Crystal record: Mg2Rh2Ga3 (C2/m)

This crystal was built from Mg2Co2Ga3 (C2/m) by replacing Co by Rh.

How was it computed?
VASP relaxed the cell in r2SCAN, with PBE PAW potentials (Mg, Ga_d, Rh_pv), a 450 eV cutoff, Gaussian smearing of 0.1 eV. A copy was also relaxed with the machine-learned potential PET-OMat-S.

Computing times, on virtual CPUs of a shared AMD EPYC server
Method | k-points | One run
r2SCAN (VASP) | 12×12×7 | not given
r2SCAN (GPAW) | 12×12×7 | 11 min on 8 CPUs
PET-OMat-S | n/a | under 1 s on 1 CPU
One run is the wall time to compute the 7-atom cell from scratch, at fixed geometry with those k-points, plus any analysis of its bands, orbitals and charges, which differs between methods.

The density of states is a broadened average over interpolated bands, and can be 20% or more from the value at the Fermi level itself.

Where are the atoms?
The crystal is monoclinic (C2/m). Its primitive cell in POSCAR format:
Mg2Rh2Ga3
1.0
-1.8997 -4.734 0.0941
1.8997 -4.734 0.0941
0 2.5916 6.3903
Mg Rh Ga
2 2 3
Direct
0.3508 0.3508 0.2034
0.6492 0.6492 0.7966
0.3624 0.3624 0.7953
0.6376 0.6376 0.2047
0 0 0
0.1341 0.1341 0.457
0.8659 0.8659 0.543

What does the calculation predict?
Property | r2SCAN | PET-OMat-S
Formation energy (eV/atom) | −0.566 | −0.523
Volume per atom (Å³) | 16.55 | 17.12
Bulk modulus (GPa) | n/a | 83
Density of states within 0.4 eV of E_F (states/eV per atom) | 0.33 | n/a

It has no band gap in r2SCAN.

What is known of its stability?
At 0 K, PET-OMat-S finds it unstable, with imaginary vibration in a supercell of 56 atoms (down to 45i cm⁻¹).